Relaxed structures: Ca2Ir4NiP3

One point defect at a time was put into Ca2Ir4NiP3: Ca vacancy; O interstitial. The perfect cell has 30 atoms. Its lattice was held, and the atoms relaxed.

Ca2Ir4NiP3 (P-4m2), relaxed in PBEsol:
{"group": "P-4m2", "cell": {"a": 4.039, "c": 9.632}, "sites": [["Ca", "2g", 0, 0.5, 0.2417], ["Ir", "1c", 0.5, 0.5, 0.5], ["Ir", "1d", 0, 0, 0.5], ["Ir", "2g", 0, 0.5, 0.8708], ["Ni", "1a", 0, 0, 0], ["P", "1b", 0.5, 0.5, 0], ["P", "2g", 0, 0.5, 0.6372]]}

Ca2Ir4NiP3 (P-4m2), relaxed in r2SCAN+rVV10:
{"group": "P-4m2", "cell": {"a": 4.051, "c": 9.628}, "sites": [["Ca", "2g", 0, 0.5, 0.2422], ["Ir", "1c", 0.5, 0.5, 0.5], ["Ir", "1d", 0, 0, 0.5], ["Ir", "2g", 0, 0.5, 0.871], ["Ni", "1a", 0, 0, 0], ["P", "1b", 0.5, 0.5, 0], ["P", "2g", 0, 0.5, 0.6375]]}

A neutral Ca vacancy in Ca2Ir4NiP3 (P-4m2), 30-atom cell, relaxed in r2SCAN:
29
Lattice="4.0646 -4.0646 0 8.1292 4.0646 0 0 0 9.6398" pbc="T T T"
P 6.097 -2.032 0.045
Ni 4.065 0 0.029
Ni 8.151 0.032 0.039
Ni 8.107 4.033 0.039
Ir 2.005 -0.035 1.234
Ir 6.124 0.035 1.234
Ir 10.162 0 1.247
Ca 4.07 -2.033 2.332
Ca 8.124 -2.032 2.332
P 2.024 -0.006 3.501
P 6.105 0.006 3.501
P 10.162 0 3.52
Ir 4.063 -4.063 4.803
Ir 2.031 -2.03 4.793
Ir 6.097 -2.032 4.807
Ir 4.065 0 4.823
Ir 8.131 -0.002 4.803
Ir 6.099 2.03 4.793
P 4.051 -2.05 6.135
P 8.143 -2.015 6.135
P 8.129 2.032 6.121
Ca 2.035 -0.004 7.313
Ca 6.094 0.004 7.313
Ca 10.162 0 7.293
Ir 4.074 -2.045 8.408
Ir 8.12 -2.02 8.408
Ir 8.129 2.032 8.371
P 10.148 2.007 9.629
P 6.111 2.058 9.629

A neutral Ca vacancy in Ca2Ir4NiP3 (P-4m2), 30-atom cell, relaxed in PBEsol:
29
Lattice="4.0388 -4.0388 0 8.0778 4.039 0 0 0 9.6321" pbc="T T T"
P 6.058 -2.019 0.045
Ni 4.039 0 0.027
Ni 8.102 0.029 0.031
Ni 8.054 4.01 0.031
Ir 1.991 -0.034 1.235
Ir 6.087 0.034 1.235
Ir 10.097 0 1.252
Ca 4.046 -2.019 2.328
Ca 8.071 -2.02 2.328
P 2.01 -0.007 3.497
P 6.068 0.007 3.497
P 10.097 0 3.514
Ir 4.038 -4.036 4.801
Ir 2.019 -2.017 4.796
Ir 6.058 -2.019 4.807
Ir 4.039 0 4.816
Ir 8.079 -0.002 4.801
Ir 6.059 2.017 4.796
P 4.027 -2.034 6.128
P 8.09 -2.005 6.128
P 8.078 2.02 6.111
Ca 2.022 -0.003 7.309
Ca 6.055 0.004 7.309
Ca 10.097 0 7.29
Ir 4.047 -2.029 8.398
Ir 8.069 -2.01 8.398
Ir 8.078 2.02 8.358
P 6.074 2.045 9.626
P 10.081 1.995 9.626

A neutral Ca vacancy in Ca2Ir4NiP3 (P-4m2), 30-atom cell, relaxed in r2SCAN+rVV10:
29
Lattice="4.051 -4.051 0 8.1021 4.051 0 0 0 9.6278" pbc="T T T"
P 6.077 -2.026 0.047
Ni 4.051 0 0.029
Ni 8.125 0.032 0.038
Ni 8.079 4.019 0.038
Ir 1.997 -0.038 1.234
Ir 6.105 0.038 1.234
Ir 10.128 0 1.25
Ca 4.058 -2.026 2.331
Ca 8.095 -2.025 2.331
P 2.017 -0.006 3.495
P 6.085 0.006 3.495
P 10.128 0 3.515
Ir 4.05 -4.05 4.797
Ir 2.024 -2.023 4.788
Ir 6.077 -2.026 4.802
Ir 4.051 0 4.817
Ir 8.103 -0.001 4.797
Ir 6.078 2.023 4.788
P 4.038 -2.042 6.129
P 8.115 -2.009 6.129
P 8.102 2.026 6.113
Ca 2.029 -0.004 7.301
Ca 6.073 0.004 7.301
Ca 10.128 0 7.281
Ir 4.061 -2.038 8.397
Ir 8.092 -2.014 8.397
Ir 8.102 2.026 8.358
P 10.113 1.998 9.617
P 6.091 2.053 9.617

A neutral O interstitial in Ca2Ir4NiP3 (P-4m2), 30-atom cell, relaxed in r2SCAN:
31
Lattice="4.0646 -4.0646 0 8.1292 4.0646 0 0 0 9.6398" pbc="T T T"
Ir 1.953 0.01 1.199
Ir 6.177 -0.01 1.199
Ir 10.162 0 1.17
O 4.065 0 1.733
Ca 4.038 -2.088 2.294
Ca 8.156 -1.976 2.294
Ca 8.129 2.032 2.27
P 10.162 0 3.424
P 1.93 -0.016 3.492
P 6.199 0.016 3.492
Ir 6.097 -2.032 4.751
Ir 4.065 0 4.752
Ir 8.158 0.002 4.789
Ir 12.165 -0.002 4.789
Ir 6.111 2.038 4.778
Ir 10.147 2.027 4.778
P 4.063 -2.02 6.062
P 4.066 2.02 6.062
P 8.129 2.032 6.123
Ca 2.05 -0.001 7.25
Ca 6.08 0.001 7.25
Ca 10.162 0 7.265
Ir 4.058 -2.062 8.294
Ir 8.136 -2.002 8.294
Ir 8.129 2.032 8.365
P 6.097 -2.032 9.536
Ni 4.065 0 9.506
Ni 4.057 -4.05 9.585
P 2.04 -2.029 9.569
Ni 8.137 -0.014 9.585
P 6.089 2.029 9.569

A neutral O interstitial in Ca2Ir4NiP3 (P-4m2), 30-atom cell, relaxed in PBEsol:
31
Lattice="4.0388 -4.0388 0 8.0778 4.039 0 0 0 9.6321" pbc="T T T"
Ir 1.945 0.01 1.199
Ir 6.133 -0.009 1.199
Ir 10.097 0 1.167
O 4.039 0 1.776
Ca 4.012 -2.087 2.29
Ca 8.104 -1.952 2.29
Ca 8.078 2.02 2.267
P 10.097 0 3.422
P 1.926 -0.015 3.484
P 6.152 0.015 3.484
Ir 6.058 -2.019 4.748
Ir 4.039 0 4.736
Ir 8.105 0.002 4.785
Ir 12.089 -0.002 4.785
Ir 6.071 2.025 4.773
Ir 10.084 2.014 4.773
P 4.038 -2.004 6.054
P 4.039 2.004 6.054
P 8.078 2.02 6.111
Ca 2.039 -0.001 7.245
Ca 6.039 0.001 7.245
Ca 10.097 0 7.258
Ir 4.034 -2.047 8.285
Ir 8.082 -1.992 8.285
Ir 8.078 2.02 8.351
P 6.058 -2.019 9.534
Ni 4.039 0 9.513
Ni 4.032 -4.026 9.57
P 2.03 -2.012 9.561
Ni 8.084 -0.012 9.57
P 6.047 2.012 9.561

A neutral O interstitial in Ca2Ir4NiP3 (P-4m2), 30-atom cell, relaxed in r2SCAN+rVV10:
31
Lattice="4.051 -4.051 0 8.1021 4.051 0 0 0 9.6278" pbc="T T T"
Ir 1.948 0.011 1.199
Ir 6.154 -0.011 1.199
Ir 10.128 0 1.168
O 4.051 0 1.737
Ca 4.025 -2.085 2.295
Ca 8.128 -1.966 2.295
Ca 8.102 2.026 2.27
P 10.128 0 3.419
P 1.926 -0.017 3.487
P 6.176 0.017 3.487
Ir 6.077 -2.026 4.744
Ir 4.051 0 4.742
Ir 8.13 0.002 4.784
Ir 12.125 -0.002 4.784
Ir 6.09 2.032 4.771
Ir 10.114 2.019 4.771
P 4.05 -2.013 6.055
P 4.052 2.013 6.055
P 8.102 2.026 6.117
Ca 2.043 -0.001 7.237
Ca 6.059 0.001 7.237
Ca 10.128 0 7.254
Ir 4.046 -2.057 8.283
Ir 8.107 -1.994 8.283
Ir 8.102 2.026 8.354
P 6.077 -2.026 9.525
Ni 4.051 0 9.492
Ni 4.045 -4.038 9.573
P 2.035 -2.021 9.557
Ni 8.108 -0.013 9.573
P 6.067 2.021 9.557
